Crystal record: La4Zr3TiSi4 (I-42m)

This crystal was built from LaZrSi (P4/nmm) by replacing 25% of the Zr by Ti in an ordered pattern.

The geometry is from r2SCAN (VASP, 450 eV cutoff) under symmetry constraints. Values from PBEsol (VASP) and the machine-learned potential PET-OMAD-S follow a separate relaxation.

Computing times, on virtual CPUs of a shared Intel Xeon server
Method | k-points | One run
r2SCAN (VASP) | 5×5×5 | 3 min on 6 CPUs
PBEsol (VASP) | 5×5×5 | 1.8 min on 6 CPUs
SCAN+rVV10 (VASP) | 5×5×5 | 3.9 min on 8 CPUs
TPSS (VASP) | 5×5×5 | 56 min on 2 CPUs
PET-OMAD-S | n/a | under 1 s on 1 CPU
One run is the wall time to compute the 12-atom cell from scratch, at fixed geometry with those k-points, plus any analysis of its bands, orbitals and charges, which differs between methods.

The density of states is a broadened average over interpolated bands, and can be 20% or more from the value at the Fermi level itself. The k-mesh alone can make changes of about 3% in the density of states, so its trend here is hardly resolved.

The crystal is tetragonal (I-42m). Its primitive cell in extended XYZ format, in Å:
12
Lattice="-4.2867 4.2867 0 -4.2867 -4.2867 0 4.2867 0 8.0149" pbc="T T T"
Si 2.197 0 6.207
Si -2.197 0 6.207
Si -4.287 -2.197 1.808
Si -4.287 2.197 1.808
Ti 0 0 0
Zr -4.287 0 0
Zr -2.143 -2.143 0
Zr -2.143 2.143 0
La -6.435 0 2.839
La -2.138 0 2.839
La 0 2.149 5.176
La 0 -2.149 5.176

At 0 K, PET-OMAD-S finds no imaginary vibration in a supercell of 48 atoms. Its r2SCAN energy of mixing from LaZrSi and LaTiSi in the P4/nmm structure is +8 meV/atom.

Property | Method and value
Formation energy (eV/atom) | r2SCAN gives −0.631, PBEsol gives −0.606, PET-OMAD-S gives −0.590
Volume per atom (Å³) | r2SCAN gives 24.55, PBEsol gives 23.39, PET-OMAD-S gives 23.44
Bulk modulus (GPa) | PET-OMAD-S gives 70
Density of states within 0.4 eV of E_F (states/eV per atom) | r2SCAN gives 1.10, PBEsol gives 1.17

It has no band gap in r2SCAN, and the states at the Fermi level are mainly Zr d and La d.